Crystal record: Ga5In3N6As2 (P3m1)

Ga5In3N6As2 was derived from Ga5Al3N6As2 (P3m1; itself made from GaN by substitution) by replacing Al by In.

We optimised the atoms and lattice with plane-wave PBEsol in our DFT code, keeping the symmetry. For comparison we relaxed it with the hybrid HSE06 (our DFT code), the machine-learned potential MACE-MPA-0 and r2SCAN (our DFT code).

Computing times, on virtual CPUs of a shared AMD EPYC server
Method | k-points | One run
PBEsol (our DFT code) | 10×10×1 | 34 s on 1 CPU
r2SCAN-L (VASP) | 10×10×1 | not given
r2SCAN (our DFT code) | 10×10×1 | 31 s on 1 CPU
HSEsol (our DFT code) | 10×10×1 | 75 s on 6 CPUs
HSE06 (our DFT code) | 10×10×1 | 85 s on 6 CPUs
HSE06 (VASP) | 10×10×1 | not given
MACE-MPA-0 | n/a | under 1 s on 1 CPU
One run is the wall time to compute the 16-atom cell from scratch, at fixed geometry with those k-points, plus any analysis of its bands, orbitals and charges, which differs between methods. HSE06 (VASP) takes its exact exchange from every second k-point along each axis.

An atom moved by 1.1 Å as the cell relaxed, so its bonds may not be those that it was built with. A machine-learned potential finds that this structure, once disturbed, distorts and gains at least 21 meV per atom. HSE06 tends to make a metal's bands too wide and its moments too large, so a GGA is often nearer to measurement. The density of states is a broadened average over interpolated bands, and can be 20% or more from the value at the Fermi level itself.

Method | Formation energy (eV/atom) | Volume per atom (Å³) | Density of states within 0.4 eV of E_F (states/eV per atom) | Highest phonon at Γ (cm⁻¹)
PBEsol | −0.136 | 15.32 | 0.11 | 735
HSE06 | −0.095 | 15.46 | 0.08 | n/a
MACE-MPA-0 | −0.106 | 16.35 | n/a | 651
r2SCAN | −0.193 | 15.51 | 0.09 | 760

It has no band gap in PBEsol. It has none in HSEsol or HSE06 either.

At 0 K, PBEsol finds no imaginary vibration at the zone centre, though r2SCAN finds it unstable against strain.

The crystal is trigonal (P3m1). Its primitive cell in fractional coordinates:
a, b, c = 3.31, 3.31, 25.846 Å; α, β, γ = 90°, 90°, 120°
N 0.6667 0.3333 0.1122
N 0 0 0.4543
N 0.6667 0.3333 0.3561
N 0 0 0.6697
N 0.6667 0.3333 0.5715
N 0 0 0.0167
In 0.6667 0.3333 0.4891
In 0.6667 0.3333 0.7052
In 0 0 0.9209
Ga 0 0 0.1267
Ga 0.6667 0.3333 0.2823
Ga 0 0 0.3813
Ga 0 0 0.5966
Ga 0.6667 0.3333 0.0316
As 0 0 0.2286
As 0.6667 0.3333 0.8071